Relaxed structures: In3N2P

One point defect at a time was put into In3N2P: N interstitial; P interstitial; In interstitial. The perfect cell has 24 atoms. Its lattice was held, and the atoms relaxed.

In3N2P (P1), relaxed in r2SCAN (our DFT code):
24
Lattice="-0.022 3.7307 6.1361 0.022 3.7307 -6.1361 -9.7593 -1.8654 0.0354" pbc="T T T"
P -7.416 1.865 -5.296
In -4.338 3.731 -3.187
In -7.546 1.866 -2.787
In -1.112 1.865 -2.811
N -8.678 0 -2.269
N -5.319 1.865 -2.347
N -8.678 3.731 -2.269
N -2.253 3.731 -2.326
In -2.419 0 -0.165
In -2.419 3.73 -0.165
In -8.687 0 -0.122
In -5.174 1.865 -0.134
In -8.687 3.731 -0.122
In -5.174 5.596 -0.134
N -4.369 0 0.716
N -4.369 3.731 0.716
P -7.438 1.865 0.84
P -1.174 1.865 0.815
P -1.174 5.596 0.815
In -4.36 3.731 2.949
In -7.568 1.866 3.349
In -1.134 1.865 3.326
N -5.341 1.865 3.789
N -2.275 3.731 3.81

In3N2P (P1), relaxed in PBEsol (our DFT code):
24
Lattice="-0.0242 3.7136 6.1192 0.0242 3.7136 -6.1192 -9.7268 -1.8568 0.0389" pbc="T T T"
P -7.384 1.857 -5.274
In -4.324 3.714 -3.181
In -7.52 1.857 -2.774
In -1.108 1.857 -2.798
N -8.65 0 -2.262
N -5.302 1.857 -2.342
N -8.65 3.714 -2.262
N -2.248 3.714 -2.32
In -2.411 -0.001 -0.164
In -2.411 3.713 -0.164
In -8.657 0 -0.119
In -5.155 1.857 -0.138
In -8.657 3.714 -0.119
In -5.155 5.57 -0.138
N -4.356 0 0.716
N -4.356 3.713 0.716
P -7.408 1.857 0.845
P -1.166 1.856 0.818
P -1.166 5.57 0.818
In -4.349 3.714 2.938
In -7.545 1.857 3.346
In -1.133 1.857 3.321
N -5.326 1.857 3.777
N -2.272 3.714 3.799

In3N2P (P1), relaxed in vdW-DF3-opt2 (Quantum ESPRESSO):
24
Lattice="-0.0235 3.7327 6.1666 0.0235 3.7327 -6.1666 -9.7847 -1.8663 0.038" pbc="T T T"
P -7.429 1.866 -5.315
In -4.35 3.733 -3.208
In -7.566 1.867 -2.801
In -1.114 1.866 -2.824
N -5.335 1.866 -2.359
N -8.702 0 -2.276
N -8.702 3.733 -2.276
N -2.261 3.733 -2.334
In -2.425 -0.001 -0.165
In -2.425 3.732 -0.165
In -8.709 0 -0.121
In -5.188 1.866 -0.14
In -8.709 3.733 -0.121
In -5.188 5.599 -0.14
N -4.38 0 0.72
N -4.38 3.733 0.72
P -1.173 1.866 0.825
P -1.173 5.598 0.825
P -7.453 1.866 0.851
In -4.373 3.733 2.959
In -1.138 1.866 3.342
In -7.59 1.867 3.366
N -5.358 1.866 3.808
N -2.285 3.733 3.832

In3N2P (started in P1), relaxed in HSE06 (our DFT code):
{"group": "Cm", "cell": {"a": 19.485, "b": 3.722, "c": 6.119, "beta": 90.41}, "sites": [["In", "2a", 0.0549, 0.5, 0.9744], ["In", "2a", 0.113, 0, 0.5416], ["In", "2a", 0.2349, 0, 0.9753], ["In", "2a", 0.2773, 0.5, 0.4783], ["In", "2a", 0.376, 0.5, 0.9716], ["In", "2a", 0.4426, 0, 0.5415], ["N", "2a", 0.055, 0.5, 0.6249], ["N", "2a", 0.227, 0, 0.6145], ["N", "2a", 0.2764, 0.5, 0.1139], ["N", "2a", 0.3843, 0.5, 0.6197], ["P", "2a", 0.119, 0, 0.1324], ["P", "2a", 0.44, 0, 0.1319]]}

In3N2P (started in P1), relaxed in PBE0 (our DFT code):
{"group": "Cm", "cell": {"a": 19.475, "b": 3.72, "c": 6.116, "beta": 90.42}, "sites": [["In", "2a", 0.0549, 0.5, 0.9744], ["In", "2a", 0.1129, 0, 0.5414], ["In", "2a", 0.2348, 0, 0.9754], ["In", "2a", 0.2773, 0.5, 0.4783], ["In", "2a", 0.376, 0.5, 0.9716], ["In", "2a", 0.4426, 0, 0.5414], ["N", "2a", 0.055, 0.5, 0.625], ["N", "2a", 0.227, 0, 0.6145], ["N", "2a", 0.2764, 0.5, 0.1139], ["N", "2a", 0.3843, 0.5, 0.6197], ["P", "2a", 0.119, 0, 0.1324], ["P", "2a", 0.44, 0, 0.1319]]}

A neutral N interstitial in In3N2P (P1), 24-atom cell, spin-polarized, relaxed in r2SCAN (our DFT code):
25
Lattice="-0.022 3.7307 6.1361 0.022 3.7307 -6.1361 -9.7593 -1.8654 0.0354" pbc="T T T"
P -7.456 1.802 -5.27
In -4.182 3.895 -3.306
In -1.217 1.832 -2.869
In -7.947 1.782 -2.792
N -4.918 1.894 -2.812
N -2.199 3.775 -2.378
N -8.86 -0.124 -2.24
N -8.791 3.725 -2.218
N -5.946 1.986 -1.991
In -2.442 3.725 -0.251
In -2.53 0.062 -0.25
In -8.794 -0.111 -0.101
In -8.81 3.712 -0.076
In -5.219 5.621 -0.14
In -5.424 1.936 0.095
N -4.463 0.073 0.643
N -4.391 3.732 0.612
P -1.283 1.867 0.811
P -1.337 5.648 0.773
P -7.697 1.801 0.941
In -4.285 3.613 2.788
In -1.149 1.911 3.311
In -7.624 1.808 3.412
N -5.357 1.88 3.757
N -2.323 3.711 3.757

A neutral N interstitial in In3N2P (P1), 24-atom cell, spin-polarized, relaxed in PBEsol (our DFT code):
25
Lattice="-0.0242 3.7136 6.1192 0.0242 3.7136 -6.1192 -9.7268 -1.8568 0.0389" pbc="T T T"
P -7.414 1.808 -5.235
In -4.158 3.881 -3.318
In -1.204 1.826 -2.862
In -7.94 1.799 -2.77
N -4.922 1.878 -2.832
N -2.197 3.75 -2.373
N -8.823 -0.112 -2.229
N -8.754 3.735 -2.199
N -5.905 1.913 -1.99
In -2.52 0.07 -0.251
In -2.433 3.697 -0.251
In -5.198 5.589 -0.151
In -8.771 -0.114 -0.095
In -8.788 3.726 -0.061
In -5.426 1.909 0.112
N -4.45 0.065 0.635
N -4.383 3.703 0.605
P -1.278 1.857 0.831
P -1.344 5.622 0.771
P -7.697 1.806 0.943
In -4.245 3.577 2.77
In -1.143 1.903 3.324
In -7.589 1.819 3.408
N -5.332 1.868 3.738
N -2.311 3.699 3.748

A neutral N interstitial in In3N2P (P1), 24-atom cell, spin-polarized, relaxed in HSE06 (our DFT code):
25
Lattice="-0.022 3.7223 6.1189 0.022 3.7223 -6.1189 -9.7424 -1.8612 0.0355" pbc="T T T"
P -7.448 1.796 -5.257
In -4.174 3.881 -3.291
In -1.213 1.829 -2.855
In -7.928 1.771 -2.782
N -4.919 1.889 -2.807
N -2.195 3.767 -2.368
N -8.846 -0.124 -2.232
N -8.776 3.71 -2.217
N -5.937 1.963 -1.98
In -2.527 0.062 -0.25
In -2.437 3.723 -0.248
In -8.781 -0.11 -0.102
In -8.793 3.7 -0.083
In -5.213 5.615 -0.141
In -5.411 1.938 0.095
N -4.452 0.077 0.643
N -4.381 3.729 0.609
P -1.283 1.866 0.807
P -1.33 5.641 0.773
P -7.681 1.796 0.936
In -4.276 3.61 2.779
In -1.148 1.904 3.305
In -7.613 1.802 3.401
N -5.347 1.879 3.743
N -2.318 3.703 3.747

A neutral N interstitial in In3N2P (P1), 24-atom cell, spin-polarized, relaxed in PBE0 (our DFT code):
25
Lattice="-0.0221 3.7197 6.1163 0.0221 3.7197 -6.1163 -9.7373 -1.8598 0.0357" pbc="T T T"
P -7.447 1.796 -5.257
In -4.174 3.88 -3.284
In -1.218 1.829 -2.853
In -7.924 1.768 -2.784
N -4.922 1.887 -2.833
N -2.194 3.766 -2.366
N -8.846 -0.123 -2.231
N -8.769 3.709 -2.218
N -5.92 1.929 -1.98
In -2.525 0.062 -0.248
In -2.433 3.723 -0.247
In -8.778 -0.107 -0.103
In -8.791 3.698 -0.084
In -5.212 5.614 -0.126
In -5.402 1.939 0.098
N -4.446 0.08 0.649
N -4.374 3.727 0.611
P -1.282 1.865 0.806
P -1.329 5.639 0.774
P -7.673 1.798 0.933
In -4.274 3.607 2.778
In -1.147 1.904 3.301
In -7.614 1.806 3.397
N -5.35 1.88 3.75
N -2.32 3.699 3.746

A neutral P interstitial in In3N2P (P1), 24-atom cell, relaxed in r2SCAN (our DFT code):
25
Lattice="-0.022 3.7307 6.1361 0.022 3.7307 -6.1361 -9.7593 -1.8654 0.0354" pbc="T T T"
P -7.533 2.037 -5.547
In -8.253 2.015 -3.163
In -4.279 3.734 -3.161
In -1.343 1.827 -2.859
N -9.012 0.06 -2.383
N -2.243 3.775 -2.352
N -8.872 3.923 -2.366
N -4.744 1.862 -2.167
P -6.266 1.115 -2.065
In -8.782 0.235 -0.273
In -2.416 -0.041 -0.158
In -2.448 3.748 -0.217
In -8.717 3.802 -0.245
In -5.212 5.595 -0.135
In -5.092 1.835 0.177
N -4.339 -0.074 0.786
P -1.234 1.871 0.767
P -7.469 2.001 0.839
N -4.364 3.773 0.771
P -1.172 5.56 0.784
In -4.274 3.529 2.941
In -1.241 1.917 3.265
In -7.652 2.04 3.354
N -5.354 1.743 3.784
N -2.334 3.677 3.832

A neutral P interstitial in In3N2P (P1), 24-atom cell, relaxed in PBEsol (our DFT code):
25
Lattice="-0.0242 3.7136 6.1192 0.0242 3.7136 -6.1192 -9.7268 -1.8568 0.0389" pbc="T T T"
P -7.483 1.944 -5.41
In -8.25 1.87 -3.08
In -4.334 3.705 -3.088
In -1.379 1.817 -2.81
N -8.853 3.856 -2.452
N -8.992 -0.105 -2.409
N -2.273 3.769 -2.345
N -4.842 1.847 -2.011
P -6.361 1.086 -1.708
In -8.846 0.004 -0.281
In -8.59 3.755 -0.346
In -2.424 3.931 -0.213
In -5.245 5.716 -0.216
In -2.363 -0.086 -0.127
In -4.759 1.94 0.28
P -7.3 1.834 0.441
P -1.338 1.955 0.722
N -4.284 -0.064 0.838
N -4.34 3.949 0.808
P -0.999 5.588 0.837
In -4.31 3.652 2.983
In -7.639 1.94 3.109
In -1.267 1.91 3.209
N -5.401 1.808 3.694
N -2.353 3.653 3.843

A neutral P interstitial in In3N2P (P1), 24-atom cell, relaxed in HSE06 (our DFT code):
25
Lattice="-0.022 3.7223 6.1189 0.022 3.7223 -6.1189 -9.7424 -1.8612 0.0355" pbc="T T T"
P -7.511 2.026 -5.509
In -8.258 2.016 -3.145
In -4.281 3.716 -3.139
In -1.344 1.823 -2.847
N -9.006 0.06 -2.379
N -8.864 3.926 -2.37
N -2.25 3.762 -2.339
N -4.782 1.834 -2.165
P -6.301 1.101 -2.025
In -8.771 0.206 -0.278
In -8.68 3.797 -0.261
In -2.433 3.752 -0.209
In -2.402 -0.046 -0.149
In -5.202 5.591 -0.141
In -5.043 1.835 0.178
N -4.321 -0.076 0.79
P -1.232 1.871 0.771
P -7.432 1.978 0.782
N -4.346 3.773 0.771
P -1.144 5.55 0.783
In -4.265 3.537 2.939
In -1.25 1.915 3.265
In -7.639 2.051 3.306
N -5.343 1.747 3.766
N -2.331 3.673 3.829

A neutral In interstitial in In3N2P (P1), 24-atom cell, relaxed in r2SCAN (our DFT code):
25
Lattice="-0.022 3.7307 6.1361 0.022 3.7307 -6.1361 -9.7593 -1.8654 0.0354" pbc="T T T"
P -7.365 1.873 -5.317
In -9.677 1.853 -4.114
In -4.382 3.745 -3.209
In -1.224 1.751 -2.686
In -7.311 1.873 -2.667
N -2.332 3.74 -2.433
N -8.636 -0.011 -2.315
N -5.196 1.862 -2.302
N -8.624 3.757 -2.314
In -2.553 3.727 -0.317
In -8.651 0.056 -0.197
In -8.634 3.681 -0.197
In -5.139 5.605 -0.206
In -2.442 -0.016 -0.053
In -5.15 1.857 -0.095
N -4.405 -0.019 0.733
N -4.408 3.75 0.729
P -1.207 1.984 0.785
P -1.19 5.455 0.792
P -7.419 1.863 0.854
In -4.378 3.722 2.941
In -7.541 1.876 3.37
In -1.219 1.978 3.443
N -5.33 1.874 3.748
N -2.379 3.719 3.918

A neutral In interstitial in In3N2P (P1), 24-atom cell, relaxed in PBEsol (our DFT code):
25
Lattice="-0.0242 3.7136 6.1192 0.0242 3.7136 -6.1192 -9.7268 -1.8568 0.0389" pbc="T T T"
P -7.326 1.866 -5.294
In -9.649 1.845 -4.108
In -4.367 3.727 -3.208
In -1.217 1.735 -2.669
In -7.289 1.865 -2.653
N -2.308 3.724 -2.448
N -8.621 -0.004 -2.31
N -5.174 1.856 -2.298
N -8.608 3.733 -2.307
In -2.554 3.71 -0.337
In -8.625 0.054 -0.189
In -8.604 3.665 -0.187
In -5.118 5.583 -0.217
In -5.129 1.846 -0.099
In -2.419 -0.017 -0.032
N -4.389 -0.02 0.731
N -4.398 3.735 0.727
P -1.201 1.996 0.798
P -1.182 5.406 0.805
P -7.386 1.852 0.862
In -4.365 3.706 2.929
In -7.525 1.867 3.369
In -1.214 1.978 3.443
N -5.316 1.865 3.728
N -2.384 3.702 3.924

A neutral In interstitial in In3N2P (P1), 24-atom cell, relaxed in vdW-DF3-opt2 (Quantum ESPRESSO):
25
Lattice="-0.0235 3.7327 6.1666 0.0235 3.7327 -6.1666 -9.7847 -1.8663 0.038" pbc="T T T"
P -7.367 1.878 -5.338
In -9.702 1.853 -4.129
In -4.389 3.747 -3.237
In -1.23 1.736 -2.697
In -7.321 1.876 -2.681
N -2.322 3.743 -2.464
N -8.672 -0.004 -2.324
N -5.198 1.866 -2.314
N -8.659 3.754 -2.321
In -2.57 3.727 -0.341
In -8.68 0.056 -0.192
In -8.656 3.686 -0.19
In -5.149 5.612 -0.222
In -5.164 1.854 -0.099
In -2.433 -0.018 -0.028
N -4.413 -0.02 0.735
N -4.423 3.753 0.729
P -1.211 2.008 0.805
P -1.191 5.431 0.81
P -7.434 1.863 0.868
In -4.391 3.723 2.947
In -7.571 1.878 3.389
In -1.224 1.994 3.465
N -5.348 1.874 3.756
N -2.403 3.719 3.961

A neutral In interstitial in In3N2P (P1), 24-atom cell, relaxed in HSE06 (our DFT code):
25
Lattice="-0.022 3.7223 6.1189 0.022 3.7223 -6.1189 -9.7424 -1.8612 0.0355" pbc="T T T"
P -7.351 1.869 -5.304
In -9.675 1.853 -4.132
In -4.375 3.735 -3.198
In -1.214 1.749 -2.682
In -7.315 1.863 -2.662
N -2.327 3.728 -2.429
N -8.611 -0.016 -2.3
N -5.209 1.858 -2.298
N -8.602 3.748 -2.294
In -2.563 3.719 -0.325
In -8.638 0.06 -0.192
In -8.615 3.665 -0.188
In -5.126 5.597 -0.201
In -2.432 -0.006 -0.056
In -5.142 1.85 -0.098
N -4.387 -0.016 0.731
N -4.403 3.741 0.726
P -1.207 2.002 0.783
P -1.192 5.434 0.777
P -7.4 1.855 0.859
In -4.367 3.713 2.938
In -7.524 1.868 3.372
In -1.212 1.968 3.44
N -5.321 1.869 3.744
N -2.365 3.713 3.905
